Relaxed structures: SrCa4Au2

Films of SrCa4Au2 were cut with (001) or (100) faces. Each has the bulk's composition, and bare surfaces. Indices refer to the conventional cell of the ordered crystal (P21/m). The in-plane lattice was held at the bulk's, and all atoms relaxed.

SrCa4Au2 (P21/m), relaxed in PBEsol:
{"group": "P2_1/m", "cell": {"a": 8.165, "b": 6.627, "c": 8.767, "beta": 112.41}, "sites": [["Au", "2e", 0.0196, 0.25, 0.2216], ["Au", "2e", 0.4127, 0.25, 0.8714], ["Ca", "2e", 0.3411, 0.75, 0.7678], ["Ca", "2e", 0.3821, 0.25, 0.5161], ["Ca", "4f", 0.2416, 0.5006, 0.0777], ["Sr", "2e", 0.0016, 0.75, 0.344]]}

The (001) surface of SrCa4Au2 (P21/m), 8.1 Å film, relaxed in r2SCAN:
14
Lattice="8.1787 0 0 0 6.7751 0 0 0 20.8365" pbc="T T F"
Ca 1.755 1.694 6.699
Sr 5.943 1.694 7.574
Ca 0.163 5.081 8.303
Au 5.442 5.081 8.857
Au 0.473 1.694 9.298
Ca 3.077 0 9.834
Ca 3.077 3.388 9.834
Ca 6.651 0 11.003
Ca 6.651 3.387 11.003
Au 1.076 5.081 11.539
Au 4.286 1.694 11.979
Ca 1.386 1.694 12.534
Sr 3.785 5.081 13.263
Ca 7.972 5.081 14.137

The (001) surface of SrCa4Au2 (P21/m), 8.1 Å film, relaxed in PBEsol:
14
Lattice="8.1647 0 0 0 6.627 0 0 0 20.8365" pbc="T T F"
Ca 1.771 1.657 6.756
Sr 5.958 1.657 7.629
Ca 0.186 4.97 8.374
Au 5.447 4.97 8.837
Au 0.482 1.657 9.328
Ca 3.097 0 9.827
Ca 3.097 3.314 9.827
Ca 6.614 0 11.01
Ca 6.614 3.313 11.01
Au 1.064 4.97 11.509
Au 4.264 1.657 11.999
Ca 1.36 1.657 12.463
Sr 3.753 4.97 13.208
Ca 7.94 4.97 14.08

The (100) surface of SrCa4Au2 (P21/m), 7.6 Å film, relaxed in r2SCAN:
14
Lattice="6.7751 0 0 0 8.9596 0 0 0 19.236" pbc="T T F"
Au 5.081 8.304 6.849
Ca 5.081 2.377 6.933
Ca 1.694 8.946 6.9
Ca 3.427 5.896 7.828
Ca 6.736 5.896 7.828
Sr 1.694 2.709 9.478
Au 5.081 3.944 9.525
Au 1.694 7.644 9.711
Sr 5.081 8.88 9.758
Ca 0.039 5.693 11.408
Ca 3.348 5.693 11.408
Ca 1.694 0.252 12.303
Ca 5.081 2.642 12.336
Au 1.694 3.285 12.387

The (100) surface of SrCa4Au2 (P21/m), 7.6 Å film, relaxed in PBEsol:
14
Lattice="6.627 0 0 0 8.768 0 0 0 19.236" pbc="T T F"
Ca 4.97 2.337 6.908
Au 4.97 8.123 6.853
Ca 1.657 8.756 6.878
Ca 3.346 5.749 7.85
Ca 6.594 5.749 7.85
Sr 1.657 2.615 9.5
Au 4.97 3.793 9.541
Au 1.657 7.548 9.695
Sr 4.97 8.726 9.736
Ca 0.033 5.592 11.386
Ca 3.281 5.592 11.386
Ca 1.657 0.235 12.328
Ca 4.97 2.585 12.358
Au 1.657 3.218 12.383
